Computed properties of Ni3CuAl4 (R-3m)

The starting structure is that of NiAl (Pm-3m), with 1/4 of the Ni replaced by Cu in one ordered arrangement.

How was it computed?
We optimised the atoms and lattice with plane-wave PBEsol in VASP, keeping the symmetry. For comparison we relaxed it with the machine-learned potential MACE-MPA-0.

Computing times, on virtual CPUs of a shared server
Method | k-points | One run
PBEsol (VASP) | 11×11×11 | 2.2 min on 2 CPUs
MS2 (VASP) | 11×11×11 | 1.9 min on 16 CPUs
MACE-MPA-0 | n/a | under 1 s on 1 CPU
One run is the wall time to compute the 8-atom cell from scratch, at fixed geometry with those k-points, plus any analysis of its bands, orbitals and charges, which differs between methods.

The density of states is a broadened average over interpolated bands, and can be 20% or more from the value at the Fermi level itself. The properties listed below are for a state with no moment on Ni. The k-mesh alone can make changes of about 3% in the density of states, so its trend here is hardly resolved.

Where are the atoms?
data_Ni3CuAl4
_symmetry_space_group_name_H-M 'R-3m'
_symmetry_Int_Tables_number 166
_cell_length_a 4.077
_cell_length_b 4.077
_cell_length_c 19.986
_cell_angle_alpha 90
_cell_angle_beta 90
_cell_angle_gamma 120
loop_
_atom_site_label
_atom_site_fract_x
_atom_site_fract_y
_atom_site_fract_z
Al1 0 0 0.3732
Al2 0 0 0.1231
Ni1 0 0 0
Ni2 0 0 0.2496
Cu1 0 0 0.5

What is known of its stability?
At 0 K, MACE-MPA-0 finds no imaginary vibration in a supercell of 32 atoms.

What does the calculation predict?
Property | PBEsol | MACE-MPA-0
Formation energy (eV/atom) | −0.577 | −0.548
Bulk modulus (GPa) | n/a | 161
Density of states within 0.4 eV of E_F (states/eV per atom) | 0.33 | n/a